Relaxed structures: LaYBi

In LaYBi, a fraction x of the Bi atoms was replaced by Sb. Every composition used one cell of 12 atoms with 4 of these sites, and the atoms and the lattice relaxed.

LaYBi (P4/nmm), relaxed in PBEsol:
{"group": "P4/nmm", "origin": 2, "cell": {"a": 4.606, "c": 8.883}, "sites": [["Bi", "2c", 0.25, 0.25, 0.2678], ["La", "2c", 0.25, 0.25, 0.6488], ["Y", "2a", 0.25, 0.75, 0]]}

LaYBi (P4/nmm), relaxed in r2SCAN+D3(BJ)+SOC:
{"group": "P4/nmm", "origin": 2, "cell": {"a": 4.644, "c": 8.935}, "sites": [["Bi", "2c", 0.25, 0.25, 0.2673], ["La", "2c", 0.25, 0.25, 0.6485], ["Y", "2a", 0.25, 0.75, 0]]}

LaYBi (P4/nmm), relaxed in HISS:
{"group": "P4/nmm", "origin": 2, "cell": {"a": 4.67, "c": 8.953}, "sites": [["Bi", "2c", 0.25, 0.25, 0.2677], ["La", "2c", 0.25, 0.25, 0.649], ["Y", "2a", 0.25, 0.75, 0]]}

LaYBi (P4/nmm), relaxed in HSE06:
{"group": "P4/nmm", "origin": 2, "cell": {"a": 4.667, "c": 8.958}, "sites": [["Bi", "2c", 0.25, 0.25, 0.2679], ["La", "2c", 0.25, 0.25, 0.6494], ["Y", "2a", 0.25, 0.75, 0]]}

La4Y4Bi3Sb (I4mm), relaxed in PBEsol:
{"group": "I4mm", "cell": {"a": 6.492, "c": 17.693}, "sites": [["Bi", "2a", 0, 0, 0.6158], ["Bi", "4b", 0, 0.5, 0.3836], ["La", "2a", 0, 0, 0.4256], ["La", "2a", 0, 0, 0.9281], ["La", "4b", 0, 0.5, 0.0751], ["Sb", "2a", 0, 0, 0.1173], ["Y", "8c", 0.249, 0.249, 0.2489]]}

La4Y4Bi3Sb (I4mm), relaxed in r2SCAN+D3(BJ)+SOC:
{"group": "I4mm", "cell": {"a": 6.548, "c": 17.802}, "sites": [["Bi", "2a", 0, 0, 0.6161], ["Bi", "4b", 0, 0.5, 0.3834], ["La", "2a", 0, 0, 0.4258], ["La", "2a", 0, 0, 0.9279], ["La", "4b", 0, 0.5, 0.0749], ["Sb", "2a", 0, 0, 0.1175], ["Y", "8c", 0.249, 0.249, 0.249]]}

La4Y4Bi3Sb (I4mm), relaxed in HISS:
{"group": "I4mm", "cell": {"a": 6.582, "c": 17.836}, "sites": [["Bi", "2a", 0, 0, 0.6159], ["Bi", "4b", 0, 0.5, 0.3836], ["La", "2a", 0, 0, 0.4255], ["La", "2a", 0, 0, 0.9277], ["La", "4b", 0, 0.5, 0.0751], ["Sb", "2a", 0, 0, 0.1173], ["Y", "8c", 0.2491, 0.2491, 0.249]]}

La2Y2BiSb (Imma), relaxed in PBEsol:
{"group": "Imma", "cell": {"a": 6.469, "b": 6.471, "c": 17.616}, "sites": [["Bi", "4e", 0, 0.25, 0.1161], ["La", "4e", 0, 0.25, 0.4272], ["La", "4e", 0, 0.25, 0.9249], ["Sb", "4e", 0, 0.25, 0.6175], ["Y", "8g", 0.25, 0.002, 0.75]]}

La2Y2BiSb (Imma), relaxed in r2SCAN+D3(BJ)+SOC:
{"group": "Imma", "cell": {"a": 6.528, "b": 6.529, "c": 17.732}, "sites": [["Bi", "4e", 0, 0.25, 0.1164], ["La", "4e", 0, 0.25, 0.4271], ["La", "4e", 0, 0.25, 0.9251], ["Sb", "4e", 0, 0.25, 0.6177], ["Y", "8g", 0.25, 0.0019, 0.75]]}

La2Y2BiSb (Imma), relaxed in HISS:
{"group": "Imma", "cell": {"a": 6.56, "b": 6.561, "c": 17.765}, "sites": [["Bi", "4e", 0, 0.25, 0.1162], ["La", "4e", 0, 0.25, 0.4269], ["La", "4e", 0, 0.25, 0.925], ["Sb", "4e", 0, 0.25, 0.6175], ["Y", "8g", 0.25, 0.0018, 0.75]]}

La2Y2BiSb (Imma), relaxed in HSE06:
{"group": "Imma", "cell": {"a": 6.556, "b": 6.557, "c": 17.772}, "sites": [["Bi", "4e", 0, 0.25, 0.116], ["La", "4e", 0, 0.25, 0.4268], ["La", "4e", 0, 0.25, 0.9248], ["Sb", "4e", 0, 0.25, 0.6174], ["Y", "8g", 0.25, 0.0018, 0.75]]}

La4Y4BiSb3 (I4mm), relaxed in PBEsol:
{"group": "I4mm", "cell": {"a": 6.448, "c": 17.54}, "sites": [["Bi", "2a", 0, 0, 0.8836], ["La", "2a", 0, 0, 0.0757], ["La", "2a", 0, 0, 0.5736], ["La", "4b", 0, 0.5, 0.4273], ["Sb", "2a", 0, 0, 0.3823], ["Sb", "4b", 0, 0.5, 0.1172], ["Y", "8c", 0.249, 0.249, 0.2489]]}

La4Y4BiSb3 (I4mm), relaxed in r2SCAN+D3(BJ)+SOC:
{"group": "I4mm", "cell": {"a": 6.51, "c": 17.665}, "sites": [["Bi", "2a", 0, 0, 0.8834], ["La", "2a", 0, 0, 0.0755], ["La", "2a", 0, 0, 0.5736], ["La", "4b", 0, 0.5, 0.4272], ["Sb", "2a", 0, 0, 0.3821], ["Sb", "4b", 0, 0.5, 0.1175], ["Y", "8c", 0.2491, 0.2491, 0.249]]}

La4Y4BiSb3 (I4mm), relaxed in HISS:
{"group": "I4mm", "cell": {"a": 6.539, "c": 17.696}, "sites": [["Bi", "2a", 0, 0, 0.8835], ["La", "2a", 0, 0, 0.0755], ["La", "2a", 0, 0, 0.5737], ["La", "4b", 0, 0.5, 0.427], ["Sb", "2a", 0, 0, 0.3823], ["Sb", "4b", 0, 0.5, 0.1173], ["Y", "8c", 0.2491, 0.2491, 0.2491]]}

LaYSb (P4/nmm), relaxed in r2SCAN:
{"group": "P4/nmm", "origin": 2, "cell": {"a": 4.618, "c": 8.846}, "sites": [["La", "2c", 0.25, 0.25, 0.6475], ["Sb", "2c", 0.25, 0.25, 0.2646], ["Y", "2a", 0.25, 0.75, 0]]}

LaYSb (P4/nmm), relaxed in PBEsol:
{"group": "P4/nmm", "origin": 2, "cell": {"a": 4.544, "c": 8.732}, "sites": [["La", "2c", 0.25, 0.25, 0.647], ["Sb", "2c", 0.25, 0.25, 0.265], ["Y", "2a", 0.25, 0.75, 0]]}

LaYSb (P4/nmm), relaxed in r2SCAN+D3(BJ)+SOC:
{"group": "P4/nmm", "origin": 2, "cell": {"a": 4.59, "c": 8.8}, "sites": [["La", "2c", 0.25, 0.25, 0.647], ["Sb", "2c", 0.25, 0.25, 0.2646], ["Y", "2a", 0.25, 0.75, 0]]}

LaYSb (P4/nmm), relaxed in HISS:
{"group": "P4/nmm", "origin": 2, "cell": {"a": 4.609, "c": 8.813}, "sites": [["La", "2c", 0.25, 0.25, 0.6473], ["Sb", "2c", 0.25, 0.25, 0.265], ["Y", "2a", 0.25, 0.75, 0]]}

LaYSb (P4/nmm), relaxed in HSE06:
{"group": "P4/nmm", "origin": 2, "cell": {"a": 4.606, "c": 8.817}, "sites": [["La", "2c", 0.25, 0.25, 0.6476], ["Sb", "2c", 0.25, 0.25, 0.2653], ["Y", "2a", 0.25, 0.75, 0]]}
